NbPt4SSe9 (P3m1)

This crystal was built from VPt4SSe9 (P3m1; itself made from PtSe2 by substitution) by replacing V by Nb.

Method
We optimised the atoms and lattice with plane-wave r2SCAN+rVV10 in VASP, keeping the symmetry. We then ran the hybrid HSE06 (VASP) on the result. For comparison we relaxed it with rev-vdW-DF2 (VASP).

Computing times, on virtual CPUs of a shared Intel Xeon server
Method | k-points | One run
r2SCAN+rVV10 (VASP) | 9×9×1 | not given
rev-vdW-DF2 (VASP) | 9×9×1 | not given
HSE06 (VASP) | 8×8×1 | not given
PBEsol+DMFT (w2dynamics) | 10×10×1 | 16 min on 8 CPUs
One run is the wall time to compute the 15-atom cell from scratch, at fixed geometry with those k-points, plus any analysis of its bands, orbitals and charges, which differs between methods. HSE06 (VASP) takes its exact exchange from every second k-point along each axis. DMFT's k-points and times are for primitive cells, which can have fewer atoms, and one run covers its bands and all the iterations of its loop.

The formation energy's elemental references include the S8 molecule. HSE06 tends to make a metal's bands too wide and its moments too large, so a GGA is often nearer to measurement. The density of states is a broadened average over interpolated bands, and can be 20% or more from the value at the Fermi level itself.

Structure
The crystal is trigonal (P3m1). Its primitive cell in extended XYZ format, in Å:
15
Lattice="3.673 0 0 -1.8365 3.1809 0 0 0 27.852" pbc="T T T"
S 0 0 4.063
Nb 0 2.121 5.439
Se 1.836 1.06 1.222
Se 0 0 9.942
Se 1.836 1.06 7.029
Se 0 0 15.437
Se 1.836 1.06 12.608
Se 0 0 20.925
Se 1.836 1.06 18.104
Se 0 0 26.41
Se 1.836 1.06 23.591
Pt 0 2.121 27.738
Pt 0 2.121 11.278
Pt 0 2.121 16.771
Pt 0 2.121 22.258

Properties
Property | r2SCAN+rVV10 | HSE06 | rev-vdW-DF2
Formation energy (eV/atom) | −0.556 | n/a | −0.471
Volume per atom (Å³) | 21.69 | n/a | 21.05
Density of states within 0.4 eV of E_F (states/eV per atom) | 0.23 | 0.14 | 0.36

It has no band gap in r2SCAN+rVV10, and the states at the Fermi level are mainly Nb d and Se p. It has none in HSE06 either. Dynamical mean-field theory (PBEsol+DMFT in w2dynamics; U = 3 eV and J = 0.48 eV on Nb d; a static U of 3 eV on S p and 3 eV on Se p) describes the paramagnet at 600 K. Such results depend on U and J, and some true Mott insulators stay metals. The paramagnet is a Fermi liquid. It has a mass enhancement of 1.2 and no large unscreened d moment.